Relaxed structures: MnPS3

Sheets with different numbers of (001) layers were taken from layered MnPS3, stacked as in the bulk. Indices refer to the conventional cell of the ordered crystal (C2/m). Each sheet stands free in vacuum, and its atoms and in-plane lattice relaxed.

MnPS3 (C2/m), spin-polarized, not the ground state, relaxed in rev-vdW-DF2 (VASP):
{"group": "C2/m", "cell": {"a": 6.014, "b": 10.409, "c": 6.7, "beta": 107.36}, "sites": [["Mn", "4g", 0, 0.3324, 0], ["P", "4i", 0.0576, 0, 0.1729], ["S", "4i", 0.2475, 0, 0.7496], ["S", "8j", 0.2485, 0.1651, 0.2529]]}

A sheet of MnPS3 (C2/m), 1 layer, spin-polarized, not the ground state, relaxed in rev-vdW-DF2 (VASP):
10
Lattice="6.0273 -0.0023 0 -3.0117 5.2209 0 0 0 16.2352" pbc="T T F"
S 4.048 -0.002 6.496
S 0.99 1.714 6.496
S -2.023 3.506 6.496
P 0 0 7.013
Mn 3.014 1.739 8.118
Mn 0.001 3.48 8.118
P 0 0 9.222
S 1.979 -0.001 9.739
S -0.989 1.715 9.739
S 2.025 3.505 9.739

A sheet of MnPS3 (C2/m), 2 layers, spin-polarized, not the ground state, relaxed in rev-vdW-DF2 (VASP):
20
Lattice="6.0257 -0.0014 0 -3.0101 5.22 0 0 0 22.6272" pbc="T T F"
S 4.049 0.003 6.477
S 0.993 1.718 6.48
S -2.019 3.51 6.477
P 0.002 0.004 6.996
Mn 3.018 1.737 8.097
Mn -0.002 3.482 8.097
P 0.003 0.005 9.206
S 1.984 0 9.722
S -0.99 1.719 9.722
S 2.024 3.503 9.707
S 3 1.76 12.905
S 0.026 3.478 12.905
S 3.001 5.194 12.92
P 2.007 3.473 13.421
Mn 5.018 1.74 14.53
Mn -0.998 5.216 14.53
P 2.007 3.474 15.631
S 1.017 1.76 16.148
S 3.987 3.474 16.15
S 1.019 5.189 16.15
